Relaxed structures: PdHgRh2O6

In PdHgRh2O6, one O atom in 18 (2-fold site) was replaced by F, S or Cl. All runs used one cell of 30 atoms, in which the atoms and the lattice relaxed.

F substituting for O (2-fold site) in PdHgRh2O6 (Cmmm), 1 in 18, relaxed in r2SCAN:
30
Lattice="-3.607 -5.2576 -3.0592 -3.607 5.2576 -3.0592 7.2127 0 -3.0575" pbc="T T T"
O 1.462 -3.9 -6.14
O -2.129 -1.361 -6.117
O 2.127 -1.361 -6.118
Pd -3.611 -0.004 -6.104
Hg -0.001 0.032 -6.117
O -2.13 1.346 -6.115
O 2.128 1.346 -6.12
O 1.457 3.878 -6.117
Hg 3.586 5.228 -6.124
O 3.615 -3.378 -4.633
F -3.607 -3.267 -4.588
Rh -1.691 -2.597 -4.59
Rh 1.822 -2.649 -4.595
O 0.046 -1.903 -4.599
Rh -5.41 2.621 -4.594
Rh -1.805 2.621 -4.583
Rh 1.783 2.608 -4.58
Rh 5.296 2.661 -4.585
O -3.607 3.349 -4.588
O 3.559 3.354 -4.576
O -0.01 1.88 -4.542
O -1.444 -3.877 -3.078
O 2.148 -1.379 -3.058
O -2.1 -1.34 -3.059
Pd -3.603 -0.004 -3.073
Hg 0.019 -0.03 -3.052
Pd 3.606 -0.015 -3.058
O -1.507 3.918 -3.059
O -2.164 1.381 -3.039
O 2.143 1.357 -3.036

F substituting for O (2-fold site) in PdHgRh2O6 (Cmmm), 1 in 18, relaxed in PBEsol:
30
Lattice="-3.5927 -5.242 -3.0423 -3.5927 5.242 -3.0423 7.1842 0 -3.0408" pbc="T T T"
O 1.454 -3.886 -6.106
O -2.116 -1.354 -6.083
O 2.115 -1.354 -6.084
Pd -3.596 -0.005 -6.07
Hg -0.001 0.03 -6.084
O -2.119 1.34 -6.081
O 2.117 1.34 -6.086
O 1.452 3.869 -6.085
Hg 3.573 5.211 -6.093
O 3.601 -3.358 -4.609
F -3.593 -3.245 -4.563
Rh -1.686 -2.589 -4.564
Rh 1.815 -2.641 -4.569
O 0.047 -1.904 -4.572
Rh -5.389 2.611 -4.569
Rh -1.797 2.611 -4.557
Rh 1.777 2.601 -4.556
Rh 5.277 2.654 -4.561
O -3.593 3.322 -4.563
O 3.544 3.338 -4.553
O -0.01 1.884 -4.516
O -1.438 -3.868 -3.062
Pd -3.59 -0.005 -3.056
O 2.139 -1.373 -3.04
O -2.093 -1.337 -3.041
Hg 0.018 -0.031 -3.032
Pd 3.592 -0.013 -3.041
O -2.155 1.374 -3.022
O 2.137 1.356 -3.019
O -1.501 3.905 -3.043

F substituting for O (2-fold site) in PdHgRh2O6 (Cmmm), 1 in 18, relaxed in r2SCAN+D3(BJ):
30
Lattice="-3.5985 -5.2488 -3.0445 -3.5985 5.2488 -3.0445 7.1955 0 -3.043" pbc="T T T"
O 1.461 -3.897 -6.11
O -2.122 -1.355 -6.087
O 2.12 -1.355 -6.089
Pd -3.603 -0.004 -6.074
Hg -0.001 0.03 -6.088
O -2.123 1.34 -6.086
O 2.121 1.34 -6.09
O 1.456 3.877 -6.088
Hg 3.578 5.22 -6.096
O 3.606 -3.369 -4.611
F -3.599 -3.259 -4.567
Rh -1.688 -2.592 -4.568
Rh 1.818 -2.645 -4.573
O 0.046 -1.901 -4.576
Rh -5.397 2.616 -4.572
Rh -1.8 2.616 -4.561
Rh 1.779 2.604 -4.559
Rh 5.285 2.657 -4.564
O -3.599 3.338 -4.567
O 3.55 3.348 -4.555
O -0.01 1.88 -4.521
O -1.444 -3.876 -3.064
Pd -3.594 -0.004 -3.059
O 2.141 -1.372 -3.043
O -2.094 -1.334 -3.044
Hg 0.019 -0.029 -3.036
Pd 3.598 -0.014 -3.043
O -2.155 1.373 -3.025
O 2.135 1.351 -3.021
O -1.505 3.915 -3.045

F substituting for O (2-fold site) in PdHgRh2O6 (Cmmm), 1 in 18, relaxed in HSE06:
30
Lattice="-3.5673 -5.2321 -3.0603 -3.5673 5.2321 -3.0603 7.1333 0 -3.0588" pbc="T T T"
O 1.461 -3.888 -6.136
O -2.096 -1.351 -6.119
O 2.095 -1.351 -6.121
Pd -3.573 -0.001 -6.106
Hg -0.001 0.029 -6.12
O -2.1 1.343 -6.12
O 2.098 1.343 -6.12
O 1.452 3.869 -6.115
Hg 3.555 5.199 -6.103
F -3.568 -3.281 -4.59
O 3.572 -3.325 -4.625
Rh -1.68 -2.595 -4.592
Rh 1.799 -2.63 -4.598
O 0.047 -1.912 -4.597
O -0.006 1.907 -4.554
Rh -1.788 2.616 -4.588
Rh 1.767 2.602 -4.581
Rh 5.246 2.637 -4.587
O -3.568 3.32 -4.59
O 3.518 3.32 -4.582
O -1.447 -3.868 -3.073
O 2.113 -1.363 -3.064
O -2.067 -1.332 -3.062
Pd -3.563 -0.001 -3.075
Hg 0.011 -0.034 -3.075
Pd 3.566 -0.011 -3.059
O -1.5 3.901 -3.058
O 2.105 1.344 -3.043
O -2.12 1.364 -3.047
Rh -1.78 -2.617 -1.533

S substituting for O (2-fold site) in PdHgRh2O6 (Cmmm), 1 in 18, relaxed in r2SCAN:
30
Lattice="-3.6716 -5.2345 -3.0966 -3.6716 5.2345 -3.0966 7.3314 0 -3.0828" pbc="T T T"
O -2.181 -1.359 -6.179
O 2.166 -1.359 -6.189
Pd -3.648 0.001 -6.16
Hg -0.008 0.043 -6.184
O -2.158 1.352 -6.183
O 2.142 1.352 -6.184
O 1.423 3.855 -6.181
O 1.372 -3.808 -6.14
Hg 3.664 5.104 -6.078
O -0.021 1.933 -4.655
O 3.584 3.459 -4.674
O 3.677 -3.302 -4.616
Rh -1.751 -2.605 -4.638
Rh 1.872 -2.608 -4.638
O 0.072 -1.776 -4.598
Rh -5.502 2.619 -4.643
Rh -1.845 2.619 -4.642
Rh 1.784 2.627 -4.634
Rh 5.407 2.63 -4.634
O -3.674 3.292 -4.643
Hg -0.008 -0.13 -3.193
O -1.382 -3.832 -3.054
O -2.197 -1.361 -3.096
O 2.233 -1.38 -3.091
Pd -3.699 0.001 -3.125
Pd 3.664 0.013 -3.087
O -2.294 1.403 -3.134
O 2.284 1.426 -3.132
O -1.479 3.874 -3.092
S -0.002 1.619 -1.546

S substituting for O (2-fold site) in PdHgRh2O6 (Cmmm), 1 in 18, relaxed in PBEsol:
30
Lattice="-3.6527 -5.2138 -3.0806 -3.6527 5.2138 -3.0806 7.2959 0 -3.0695" pbc="T T T"
O 2.152 -1.351 -6.158
Hg -0.006 0.044 -6.154
O -2.146 1.348 -6.153
O 2.133 1.348 -6.154
O 1.423 3.843 -6.151
O 1.379 -3.803 -6.113
O -2.165 -1.351 -6.149
Pd -3.63 0.001 -6.131
Hg 3.646 5.092 -6.045
O 3.568 3.428 -4.652
O 3.66 -3.28 -4.602
Rh -1.742 -2.597 -4.616
Rh 1.861 -2.597 -4.615
O 0.072 -1.786 -4.575
O -0.02 1.933 -4.625
Rh -1.836 2.612 -4.618
Rh 1.779 2.617 -4.612
Rh 5.382 2.617 -4.611
O -3.654 3.281 -4.619
Hg -0.006 -0.122 -3.182
O -2.179 -1.351 -3.083
O 2.217 -1.371 -3.076
Pd -3.679 0.001 -3.107
Pd 3.646 0.012 -3.073
O -2.271 1.39 -3.116
O 2.261 1.411 -3.114
O -1.477 3.863 -3.075
O -1.385 -3.824 -3.041
Rh -1.82 -2.602 -1.54
S -0.002 1.621 -1.538

S substituting for O (2-fold site) in PdHgRh2O6 (Cmmm), 1 in 18, relaxed in r2SCAN+D3(BJ):
30
Lattice="-3.6622 -5.2241 -3.0826 -3.6622 5.2241 -3.0826 7.3129 0 -3.0692" pbc="T T T"
O -2.172 -1.352 -6.152
O 2.157 -1.352 -6.161
Hg -0.008 0.043 -6.156
O -2.15 1.346 -6.155
O 2.135 1.346 -6.157
O 1.422 3.851 -6.153
O 1.373 -3.807 -6.112
Pd -3.638 0.001 -6.132
Hg 3.654 5.097 -6.05
O 3.575 3.447 -4.653
O 3.668 -3.294 -4.598
Rh -1.746 -2.6 -4.617
Rh 1.867 -2.603 -4.617
O 0.072 -1.777 -4.577
O -0.021 1.93 -4.632
Rh -5.488 2.615 -4.623
Rh -1.841 2.615 -4.621
Rh 1.78 2.621 -4.613
Rh 5.393 2.624 -4.613
O -3.664 3.287 -4.622
Hg -0.007 -0.127 -3.18
O -2.188 -1.353 -3.082
O 2.225 -1.373 -3.077
Pd -3.69 0.001 -3.111
Pd 3.655 0.012 -3.074
O -2.285 1.396 -3.121
O 2.274 1.417 -3.118
O -1.478 3.871 -3.079
O -1.381 -3.828 -3.04
S -0.002 1.62 -1.539

S substituting for O (2-fold site) in PdHgRh2O6 (Cmmm), 1 in 18, relaxed in HSE06:
30
Lattice="-3.6398 -5.2135 -3.0921 -3.6398 5.2135 -3.0921 7.262 0 -3.0714" pbc="T T T"
Rh 1.806 2.603 -7.705
O -2.164 -1.356 -6.159
O 2.141 -1.356 -6.182
Hg -0.012 0.014 -6.17
O -2.127 1.339 -6.169
O 2.103 1.339 -6.171
O 1.402 3.831 -6.152
O 1.343 -3.766 -6.116
Pd -3.612 0.002 -6.14
Hg 3.643 5.077 -6.069
O -0.022 1.933 -4.662
O 3.538 3.461 -4.67
O 3.638 -3.28 -4.586
Rh -1.737 -2.591 -4.616
Rh 1.865 -2.6 -4.639
O 0.078 -1.752 -4.579
Rh -1.829 2.603 -4.636
Rh 1.751 2.613 -4.61
Rh 5.354 2.623 -4.632
O -3.643 3.28 -4.635
Hg -0.027 -0.137 -3.18
O -2.184 -1.361 -3.088
O 2.214 -1.382 -3.096
Pd -3.674 0.002 -3.129
Pd 3.628 0.014 -3.078
O -2.275 1.402 -3.139
O 2.273 1.447 -3.133
O -1.462 3.853 -3.089
O -1.371 -3.811 -3.038
S -0.003 1.598 -1.543

Cl substituting for O (2-fold site) in PdHgRh2O6 (Cmmm), 1 in 18, relaxed in r2SCAN:
30
Lattice="-3.6724 -5.2684 -3.0789 -3.6724 5.2684 -3.0789 7.347 0 -3.0816" pbc="T T T"
O 1.43 -3.886 -6.155
O -2.17 -1.367 -6.16
O 2.173 -1.367 -6.159
Hg 0.001 0.072 -6.16
O -2.152 1.352 -6.152
O 2.155 1.352 -6.168
O 1.453 3.874 -6.155
Pd -3.655 0.005 -6.127
Hg 3.617 5.125 -6.037
O 0.111 -1.879 -4.658
Cl -3.672 -3.482 -4.619
O 3.702 -3.348 -4.642
Rh 1.889 -2.65 -4.628
Rh -1.656 -2.592 -4.625
O -0.027 1.92 -4.598
Rh -1.852 2.639 -4.611
Rh 1.787 2.618 -4.612
Rh 5.331 2.676 -4.615
O -3.672 3.374 -4.619
O 3.564 3.39 -4.583
Hg 0.058 -0.143 -3.204
O -1.364 -3.835 -3.071
O 2.222 -1.395 -3.086
O -2.117 -1.318 -3.089
Pd -3.689 0.005 -3.111
Pd 3.674 -0.008 -3.081
O -2.308 1.434 -3.087
O 2.246 1.382 -3.086
O -1.555 3.95 -3.07
Rh -1.819 -2.629 -1.548

Cl substituting for O (2-fold site) in PdHgRh2O6 (Cmmm), 1 in 18, relaxed in PBEsol:
30
Lattice="-3.6526 -5.25 -3.0626 -3.6526 5.25 -3.0626 7.3076 0 -3.0655" pbc="T T T"
Hg -0.042 -0.131 -9.056
O 1.43 -3.878 -6.121
O -2.154 -1.358 -6.128
O 2.158 -1.358 -6.126
Pd -3.636 0.004 -6.095
Hg 0.002 0.066 -6.127
O -2.141 1.349 -6.119
O 2.144 1.349 -6.136
O 1.452 3.868 -6.121
Cl -3.652 -3.47 -4.594
O 3.683 -3.318 -4.617
Rh -1.659 -2.59 -4.6
Rh 1.876 -2.639 -4.603
O 0.107 -1.89 -4.631
O -0.028 1.932 -4.575
Rh -1.845 2.633 -4.588
Rh 1.78 2.611 -4.589
Rh 5.315 2.66 -4.591
O -3.652 3.36 -4.594
O 3.549 3.36 -4.561
Hg 0.046 -0.131 -3.199
O -1.371 -3.833 -3.053
O 2.204 -1.382 -3.071
O -2.107 -1.316 -3.073
Pd -3.669 0.004 -3.094
Pd 3.654 -0.008 -3.065
O -2.281 1.417 -3.073
O 2.226 1.372 -3.071
O -1.544 3.934 -3.053
Rh -1.807 -2.617 -1.538

Cl substituting for O (2-fold site) in PdHgRh2O6 (Cmmm), 1 in 18, relaxed in r2SCAN+D3(BJ):
30
Lattice="-3.663 -5.2583 -3.0644 -3.663 5.2583 -3.0644 7.3288 0 -3.0676" pbc="T T T"
O 1.43 -3.884 -6.126
O -2.162 -1.36 -6.132
O 2.166 -1.36 -6.13
Pd -3.646 0.004 -6.098
Hg 0.002 0.069 -6.131
O -2.145 1.345 -6.123
O 2.149 1.345 -6.139
O 1.452 3.871 -6.126
Hg 3.609 5.119 -6.008
Cl -3.663 -3.472 -4.597
O 3.694 -3.338 -4.62
Rh -1.653 -2.587 -4.603
Rh 1.885 -2.645 -4.606
O 0.112 -1.878 -4.636
O -0.027 1.921 -4.578
Rh -1.848 2.634 -4.589
Rh 1.782 2.613 -4.591
Rh 5.319 2.671 -4.594
O -3.663 3.365 -4.597
O 3.555 3.38 -4.562
Hg 0.058 -0.139 -3.189
O -1.364 -3.834 -3.057
O 2.215 -1.387 -3.071
O -2.109 -1.312 -3.074
Pd -3.68 0.004 -3.096
Pd 3.665 -0.009 -3.067
O -2.298 1.425 -3.073
O 2.237 1.375 -3.072
O -1.553 3.947 -3.056
Rh -1.814 -2.624 -1.541

Cl substituting for O (2-fold site) in PdHgRh2O6 (Cmmm), 1 in 18, relaxed in HSE06:
30
Lattice="-3.6314 -5.2484 -3.0794 -3.6314 5.2484 -3.0794 7.2593 0 -3.0752" pbc="T T T"
O -2.139 -1.354 -6.154
O 2.134 -1.354 -6.158
Hg -0.002 0.034 -6.156
O -2.112 1.345 -6.152
O 2.107 1.345 -6.159
O 1.405 -3.848 -6.141
Pd -3.608 0.01 -6.123
O 1.436 3.868 -6.146
Hg 3.609 5.079 -6.044
O 3.653 -3.293 -4.609
Rh -1.657 -2.591 -4.616
Rh 1.874 -2.625 -4.631
O 0.107 -1.854 -4.64
O -0.026 1.956 -4.623
Rh -1.815 2.627 -4.615
Rh 1.753 2.624 -4.602
Rh 5.284 2.657 -4.617
O -3.632 3.319 -4.618
O 3.52 3.395 -4.593
Hg 0.018 -0.169 -3.188
O -1.368 -3.831 -3.056
O 2.19 -1.38 -3.086
O -2.11 -1.324 -3.083
Pd -3.656 0.01 -3.114
Pd 3.629 0.008 -3.077
O -2.264 1.417 -3.101
O 2.222 1.4 -3.091
O -1.523 3.924 -3.075
Rh -1.817 -2.621 -1.542
Cl -0.001 1.722 -1.539
